Crystal record: Mn6Se4TeS (Cm)

This crystal was modelled from Zn3Se2Te (P3m1; itself made from ZnSe by substitution) by replacing Zn by Hg, then replacing 50% of the Te by S in an ordered pattern, then replacing Hg by Mn.

How was it computed?
We optimised the atoms and lattice with plane-wave r2SCAN in our DFT code, keeping the symmetry. We then ran the hybrid HSE06 (our DFT code) on the result.

Computing times, on virtual CPUs of a shared AMD EPYC server
Method | k-points | One run
r2SCAN (our DFT code) | 8×5×8 | 2.6 min on 12 CPUs
r2SCAN (VASP) | 8×5×8 | not given
HSE06 (our DFT code) | 8×5×8 | 4.7 min on 16 CPUs
One run is the wall time to compute the 12-atom cell from scratch, at fixed geometry with those k-points, plus any analysis of its bands, orbitals and charges, which differs between methods.

Spin-orbit coupling is left out of the properties listed below, though the crystal holds Te. The formation energy's elemental references include antiferromagnetic fcc Mn and the S8 molecule. The spins were started parallel, and another order may lie lower.

What does the calculation predict?
Property | Method and value
Band gap (eV) | r2SCAN gives 0.61, HSE06 gives 1.39
Formation energy (eV/atom) | r2SCAN gives −0.846
Spin moment per atom (μB) | r2SCAN gives 2.50, HSE06 gives 2.50
Volume per atom (Å³) | r2SCAN gives 26.31

In r2SCAN the valence edge is mainly Te p, Se p and Mn d; the conduction edge is mainly Mn d. PBEsol in the program Quantum ESPRESSO disagrees on the formation energy, giving −0.159 eV/atom. The machine-learned potential PET-OMat-S disagrees on the formation energy, giving −0.339 eV/atom.

What is known of its stability?
At 0 K, the machine-learned potential PET-OMat-S finds no imaginary vibration in a supercell of 24 atoms.

Where are the atoms?
The crystal is monoclinic (Cm). Its primitive cell in fractional coordinates:
a, b, c = 4.207, 7.291, 11.131 Å; α, β, γ = 109.28°, 100.89°, 90°
Mn 0.9953 0.9976 0.9905
Mn 0.5079 0.505 0.0159
Mn 0.1654 0.834 0.3307
Mn 0.6682 0.3348 0.3364
Mn 0.8301 0.1351 0.6602
Mn 0.3336 0.6924 0.6672
Se 0.0418 0.7149 0.0835
Se 0.5425 0.2026 0.0849
Se 0.7065 0.0379 0.4131
Se 0.2085 0.5466 0.4169
S 0.8749 0.8714 0.7498
Te 0.3754 0.3776 0.7508